Relaxed structures: Na2InRhO4

In Na2InRhO4, one Na atom in 8 (site 1 of 2) was replaced by Mg, Ca or Pb. All runs used one cell of 32 atoms, in which the atoms and the lattice relaxed.

Na2InRhO4 (P2/m), relaxed in r2SCAN+rVV10:
{"group": "P2/m", "cell": {"a": 5.448, "b": 3.17, "c": 5.589, "beta": 109.25}, "sites": [["In", "1f", 0, 0.5, 0.5], ["Na", "1a", 0, 0, 0], ["Na", "1e", 0.5, 0.5, 0], ["O", "2m", 0.2488, 0, 0.7154], ["O", "2n", 0.2777, 0.5, 0.2947], ["Rh", "1g", 0.5, 0, 0.5]]}

Mg substituting for Na (site 1 of 2) in Na2InRhO4 (P2/m), 1 in 8, spin-polarized, relaxed in r2SCAN:
{"group": "C2/m", "cell": {"a": 11.022, "b": 12.666, "c": 6.34, "beta": 124.05}, "sites": [["In", "8j", 0.2492, 0.1242, 0.4943], ["Mg", "2a", 0, 0, 0], ["Na", "2b", 0, 0.5, 0], ["Na", "4g", 0, 0.2515, 0], ["Na", "8j", 0.2482, 0.3752, 0.9988], ["O", "4i", 0.2165, 0, 0.2318], ["O", "4i", 0.2316, 0, 0.7117], ["O", "8j", 0.0077, 0.1216, 0.2846], ["O", "8j", 0.0118, 0.3723, 0.2954], ["O", "8j", 0.2297, 0.2488, 0.7114], ["Rh", "2c", 0, 0, 0.5], ["Rh", "2d", 0, 0.5, 0.5], ["Rh", "4h", 0, 0.2484, 0.5]]}

Mg substituting for Na (site 1 of 2) in Na2InRhO4 (P2/m), 1 in 8, spin-polarized, relaxed in PBEsol:
{"group": "C2/m", "cell": {"a": 11.02, "b": 12.671, "c": 6.333, "beta": 123.96}, "sites": [["In", "8j", 0.2496, 0.1241, 0.4941], ["Mg", "2a", 0, 0, 0], ["Na", "2b", 0, 0.5, 0], ["Na", "4g", 0, 0.2516, 0], ["Na", "8j", 0.2483, 0.3751, 0.9994], ["O", "4i", 0.2161, 0, 0.2294], ["O", "4i", 0.2297, 0, 0.71], ["O", "8j", 0.0081, 0.122, 0.2892], ["O", "8j", 0.0112, 0.3726, 0.2984], ["O", "8j", 0.2278, 0.2488, 0.7102], ["Rh", "2c", 0, 0, 0.5], ["Rh", "2d", 0, 0.5, 0.5], ["Rh", "4h", 0, 0.2484, 0.5]]}

Mg substituting for Na (site 1 of 2) in Na2InRhO4 (P2/m), 1 in 8, spin-polarized, relaxed in r2SCAN+rVV10:
{"group": "C2/m", "cell": {"a": 10.979, "b": 12.632, "c": 6.308, "beta": 124.12}, "sites": [["In", "8j", 0.2496, 0.1243, 0.4949], ["Mg", "2a", 0, 0, 0], ["Na", "2b", 0, 0.5, 0], ["Na", "4g", 0, 0.2513, 0], ["Na", "8j", 0.248, 0.3752, 0.9985], ["O", "4i", 0.2174, 0, 0.232], ["O", "4i", 0.2322, 0, 0.7134], ["O", "8j", 0.0073, 0.1215, 0.2832], ["O", "8j", 0.0109, 0.3721, 0.2937], ["O", "8j", 0.2303, 0.2488, 0.7129], ["Rh", "2c", 0, 0, 0.5], ["Rh", "2d", 0, 0.5, 0.5], ["Rh", "4h", 0, 0.2483, 0.5]]}

Ca substituting for Na (site 1 of 2) in Na2InRhO4 (P2/m), 1 in 8, spin-polarized, relaxed in r2SCAN:
{"group": "C2/m", "cell": {"a": 11.083, "b": 12.725, "c": 6.359, "beta": 123.15}, "sites": [["Ca", "2a", 0, 0, 0], ["In", "8j", 0.2476, 0.3752, 0.4983], ["Na", "2b", 0, 0.5, 0], ["Na", "4g", 0, 0.2528, 0], ["Na", "8j", 0.2438, 0.3743, 0.9942], ["O", "4i", 0.2282, 0, 0.7114], ["O", "4i", 0.2384, 0, 0.2585], ["O", "8j", 0.0104, 0.1246, 0.2932], ["O", "8j", 0.0129, 0.3722, 0.2938], ["O", "8j", 0.2274, 0.2495, 0.7093], ["Rh", "2c", 0, 0, 0.5], ["Rh", "2d", 0, 0.5, 0.5], ["Rh", "4h", 0, 0.2494, 0.5]]}

Ca substituting for Na (site 1 of 2) in Na2InRhO4 (P2/m), 1 in 8, spin-polarized, relaxed in PBEsol (doubtful):
{"group": "C2/m", "cell": {"a": 10.993, "b": 12.821, "c": 6.39, "beta": 124.31}, "sites": [["Ca", "2a", 0, 0, 0], ["In", "8j", 0.2473, 0.3741, 0.495], ["Na", "2b", 0, 0.5, 0], ["Na", "4g", 0, 0.253, 0], ["Na", "8j", 0.2459, 0.3729, 0.9989], ["O", "4i", 0.2325, 0, 0.7131], ["O", "4i", 0.2379, 0.5, 0.7228], ["O", "8j", 0.0091, 0.374, 0.2988], ["O", "8j", 0.0092, 0.1226, 0.2906], ["O", "8j", 0.2316, 0.2504, 0.7134], ["Rh", "2c", 0, 0, 0.5], ["Rh", "2d", 0, 0.5, 0.5], ["Rh", "4h", 0, 0.2495, 0.5]]}

Ca substituting for Na (site 1 of 2) in Na2InRhO4 (P2/m), 1 in 8, spin-polarized, relaxed in r2SCAN+rVV10:
{"group": "C2/m", "cell": {"a": 11.042, "b": 12.691, "c": 6.328, "beta": 123.25}, "sites": [["Ca", "2a", 0, 0, 0], ["In", "8j", 0.2473, 0.3752, 0.4979], ["Na", "2b", 0, 0.5, 0], ["Na", "4g", 0, 0.2525, 0], ["Na", "8j", 0.2439, 0.3743, 0.9943], ["O", "4i", 0.2288, 0, 0.7129], ["O", "4i", 0.239, 0, 0.2586], ["O", "8j", 0.0099, 0.1247, 0.2921], ["O", "8j", 0.0121, 0.3721, 0.2921], ["O", "8j", 0.2281, 0.2496, 0.7109], ["Rh", "2c", 0, 0, 0.5], ["Rh", "2d", 0, 0.5, 0.5], ["Rh", "4h", 0, 0.2494, 0.5]]}

Pb substituting for Na (site 1 of 2) in Na2InRhO4 (P2/m), 1 in 8, relaxed in r2SCAN:
{"group": "C2/m", "cell": {"a": 10.986, "b": 12.937, "c": 6.467, "beta": 123.86}, "sites": [["In", "8j", 0.2476, 0.3735, 0.4908], ["Na", "2b", 0, 0.5, 0], ["Na", "4g", 0, 0.2537, 0], ["Na", "8j", 0.2462, 0.3724, 0.9983], ["O", "4i", 0.2305, 0.5, 0.7075], ["O", "4i", 0.2313, 0, 0.7127], ["O", "8j", 0.0107, 0.3784, 0.2941], ["O", "8j", 0.0114, 0.1311, 0.3012], ["O", "8j", 0.2323, 0.2526, 0.7123], ["Pb", "2a", 0, 0, 0], ["Rh", "2c", 0, 0, 0.5], ["Rh", "2d", 0, 0.5, 0.5], ["Rh", "4h", 0, 0.2544, 0.5]]}

Pb substituting for Na (site 1 of 2) in Na2InRhO4 (P2/m), 1 in 8, relaxed in PBEsol:
{"group": "C2/m", "cell": {"a": 11.013, "b": 12.925, "c": 6.462, "beta": 124.1}, "sites": [["In", "8j", 0.2478, 0.3737, 0.4922], ["Na", "2b", 0, 0.5, 0], ["Na", "4g", 0, 0.2534, 0], ["Na", "8j", 0.2464, 0.3727, 0.9985], ["O", "4i", 0.2289, 0.5, 0.7082], ["O", "4i", 0.2295, 0, 0.7111], ["O", "8j", 0.0104, 0.3783, 0.2982], ["O", "8j", 0.0109, 0.1297, 0.3056], ["O", "8j", 0.2304, 0.2523, 0.7111], ["Pb", "2a", 0, 0, 0], ["Rh", "2c", 0, 0, 0.5], ["Rh", "2d", 0, 0.5, 0.5], ["Rh", "4h", 0, 0.2538, 0.5]]}

Pb substituting for Na (site 1 of 2) in Na2InRhO4 (P2/m), 1 in 8, relaxed in r2SCAN+rVV10:
{"group": "C2/m", "cell": {"a": 10.939, "b": 12.912, "c": 6.426, "beta": 123.9}, "sites": [["In", "8j", 0.2478, 0.3734, 0.4905], ["Na", "2b", 0, 0.5, 0], ["Na", "4g", 0, 0.2539, 0], ["Na", "8j", 0.2467, 0.3724, 0.9988], ["O", "4i", 0.2304, 0.5, 0.7082], ["O", "4i", 0.2321, 0, 0.7145], ["O", "8j", 0.0101, 0.3786, 0.2926], ["O", "8j", 0.0108, 0.1321, 0.2996], ["O", "8j", 0.2328, 0.2529, 0.7139], ["Pb", "2a", 0, 0, 0], ["Rh", "2c", 0, 0, 0.5], ["Rh", "2d", 0, 0.5, 0.5], ["Rh", "4h", 0, 0.2549, 0.5]]}
